Relaxed structures: TiWTa4Al18

One point defect at a time was put into TiWTa4Al18: Al vacancy (next to 8 Al, 2 Ta, 1 Ti and 1 W); Al vacancy (next to 8 Al and 4 Ta); Ta vacancy (site 2 of 2). The perfect cell has 48 atoms. Its lattice was held, and the atoms relaxed.

A neutral Al vacancy (next to 8 Al, 2 Ta, 1 Ti and 1 W) in TiWTa4Al18 (Cmmm), 48-atom cell, relaxed in PBEsol:
47
Lattice="-7.1553 4.5341 0 0.6886 -6.8263 8.0924 6.4667 2.2922 8.0924" pbc="T T T"
Ta 0.002 0.001 2.703
Al -3.574 2.269 2.669
Al 1.067 -2.268 4.057
Al 2.499 0.004 4.05
Al -1.08 2.263 4.061
Al -2.514 -0.001 4.187
Ta -1.437 -2.332 5.361
Ta -3.6 2.319 5.365
Ta 1.435 2.269 5.396
Al -2.122 4.55 5.409
Al -4.932 -0.011 5.455
Al -0.092 -0.002 5.475
Al 1.059 -2.268 6.749
Al -3.894 -2.197 6.745
Al 2.513 0.004 6.75
Al -0.369 -4.543 6.754
Al -1.148 2.146 6.762
Al 3.957 2.28 6.751
Al 0.372 4.544 6.752
Al -1.492 -2.178 8.039
Al -3.562 2.202 8.042
W -2.878 -4.557 8.094
Ti 2.088 -4.559 8.119
W 0.073 0.009 8.14
Al 1.446 2.296 8.098
Ti -2.134 4.537 8.094
Al -0.69 6.816 8.095
Al -2.499 0.002 9.283
Al -0.384 -4.54 9.429
Al -3.945 -2.268 9.419
Al 1.069 -2.279 9.422
Al 2.52 0 9.429
Al -1.063 2.27 9.428
Al 0.376 4.555 9.437
Al 3.958 2.28 9.478
Al 2.138 -4.55 10.776
Ta -1.439 -2.278 10.777
Ta 3.581 -2.271 10.771
Al 0 0.007 10.78
Al 5.018 0.013 10.765
Ta 1.447 2.282 10.803
Al 1.071 -2.273 12.135
Al -2.508 -0.007 12.091
Al 2.519 0.009 12.144
Al -1.058 2.269 12.145
Al 3.565 -2.28 13.507
Ta 0.007 0.007 13.491

A neutral Al vacancy (next to 8 Al and 4 Ta) in TiWTa4Al18 (Cmmm), 48-atom cell, relaxed in PBEsol:
47
Lattice="-7.1553 4.5341 0 0.6886 -6.8263 8.0924 6.4667 2.2922 8.0924" pbc="T T T"
W -3.573 2.266 0.011
Ta -0.016 0.049 2.661
Al -3.67 2.269 2.725
Al 2.436 -0.112 4.046
Al -2.508 -0.002 4.046
Al -1.073 2.263 4.046
Ta -1.49 -2.287 5.424
Al 0.041 -0.083 5.367
Al -5.059 0.063 5.357
Ta -3.526 2.274 5.432
Ta 1.44 2.271 5.395
Al -2.13 4.558 5.414
Al 1.065 -2.274 6.609
Al -0.373 -4.541 6.742
Al -3.959 -2.272 6.745
Al -2.509 -0.005 6.739
Al 2.51 -0.006 6.743
Al -1.059 2.266 6.746
Al 3.955 2.283 6.755
Al 0.377 4.553 6.799
Al -6.462 -2.29 8.086
Al -1.44 -2.282 8.097
Al 3.577 -2.262 8.099
Ti -5.02 -0.01 8.081
W -0.003 0.004 8.081
Ti 5.023 0.016 8.104
Al 1.441 2.283 8.088
Al -0.387 -4.549 9.439
Al -3.966 -2.292 9.441
Al 1.067 -2.274 9.385
Al -2.514 -0.008 9.43
Al 2.525 0.009 9.44
Al -1.057 2.283 9.443
Al 3.956 2.288 9.446
Al 0.377 4.551 9.576
Al 2.142 -4.539 10.771
Ta -1.45 -2.287 10.79
Ta 3.581 -2.261 10.786
Al -0.008 -0.008 10.764
Al 5.106 0.011 10.827
Ta 1.458 2.235 10.761
Al 4.645 -4.54 12.139
Al 1.068 -2.271 12.139
Al 6.146 -2.171 12.139
Al 2.514 0.011 12.139
Al 3.574 -2.278 13.513
Ta 0.004 0.006 13.491

A neutral Ta vacancy (site 2 of 2) in TiWTa4Al18 (Cmmm), 48-atom cell, relaxed in PBEsol:
{"group": "Imm2", "cell": {"a": 8.471, "b": 10.795, "c": 16.185}, "sites": [["Al", "2a", 0, 0, 0.1657], ["Al", "2a", 0, 0, 0.5092], ["Al", "2a", 0, 0, 0.8268], ["Al", "2b", 0, 0.5, 0.1651], ["Al", "2b", 0, 0.5, 0.4999], ["Al", "2b", 0, 0.5, 0.8342], ["Al", "4d", 0, 0.2382, 0.6652], ["Al", "4d", 0, 0.2497, 0.9997], ["Al", "4d", 0, 0.2498, 0.3351], ["Al", "8e", 0.2473, 0.3748, 0.0822], ["Al", "8e", 0.2477, 0.1245, 0.9175], ["Al", "8e", 0.2487, 0.125, 0.4167], ["Al", "8e", 0.2491, 0.3751, 0.7498], ["Al", "8e", 0.2491, 0.3742, 0.2504], ["Al", "8e", 0.2492, 0.3754, 0.583], ["Ta", "2a", 0, 0, 0.335], ["Ta", "2b", 0, 0.5, 0.333], ["Ta", "2b", 0, 0.5, 0.6664], ["Ta", "4d", 0, 0.249, 0.8322], ["Ta", "4d", 0, 0.251, 0.1669], ["Ti", "2a", 0, 0, 0.9994], ["Ti", "2b", 0, 0.5, 0.9994], ["W", "4d", 0, 0.2478, 0.5012]]}
